Relaxed structures: GeSiO4

In GeSiO4, every Ge atom was replaced by C, Ti or Sn. Each began in the structure of GeSiO4, and the atoms and the lattice relaxed within its symmetry.

GeSiO4 (P-3m1), unstable to distortion according to a learned potential, relaxed in r2SCAN (VASP):
{"group": "P-3m1", "cell": {"a": 5.396, "c": 8.915}, "sites": [["Ge", "2d", "1/3", "2/3", 0.0734], ["O", "2d", "1/3", "2/3", 0.2653], ["O", "3e", 0, 0.5, 0], ["O", "3f", 0, 0.5, 0.5], ["Si", "2d", "1/3", "2/3", 0.4454]]}

CSiO4 (P-3m1), unstable to distortion according to a learned potential, relaxed in r2SCAN (VASP):
{"group": "P-3m1", "cell": {"a": 4.859, "c": 8.013}, "sites": [["C", "2d", "1/3", "2/3", 0.0546], ["O", "2d", "1/3", "2/3", 0.2197], ["O", "3e", 0, 0.5, 0], ["O", "3f", 0, 0.5, 0.5], ["Si", "2d", "1/3", "2/3", 0.4183]]}

TiSiO4 (P-3m1), unstable to distortion according to a learned potential, relaxed in r2SCAN (VASP):
{"group": "P-3m1", "cell": {"a": 5.423, "c": 9.501}, "sites": [["O", "2d", "1/3", "2/3", 0.2787], ["O", "3e", 0, 0.5, 0], ["O", "3f", 0, 0.5, 0.5], ["Si", "2d", "1/3", "2/3", 0.449], ["Ti", "2d", "1/3", "2/3", 0.0869]]}

SnSiO4 (P-3m1), unstable to distortion according to a learned potential, relaxed in r2SCAN (VASP):
{"group": "P-3m1", "cell": {"a": 5.538, "c": 9.859}, "sites": [["O", "2d", "1/3", "2/3", 0.2905], ["O", "3e", 0, 0.5, 0], ["O", "3f", 0, 0.5, 0.5], ["Si", "2d", "1/3", "2/3", 0.4535], ["Sn", "2d", "1/3", "2/3", 0.0973]]}

TiSiO4 (P-3m1), held on the lattice of GeSiO4, relaxed in r2SCAN (VASP):
{"group": "P-3m1", "cell": {"a": 5.396, "c": 8.915}, "sites": [["O", "2d", "1/3", "2/3", 0.2791], ["O", "3e", 0, 0.5, 0], ["O", "3f", 0, 0.5, 0.5], ["Si", "2d", "1/3", "2/3", 0.4552], ["Ti", "2d", "1/3", "2/3", 0.0835]]}

TiSiO4 (P-3m1), held on the lattice of GeSiO4, relaxed in PBEsol (VASP):
{"group": "P-3m1", "cell": {"a": 5.412, "c": 8.936}, "sites": [["O", "2d", "1/3", "2/3", 0.2778], ["O", "3e", 0, 0.5, 0], ["O", "3f", 0, 0.5, 0.5], ["Si", "2d", "1/3", "2/3", 0.4545], ["Ti", "2d", "1/3", "2/3", 0.0827]]}
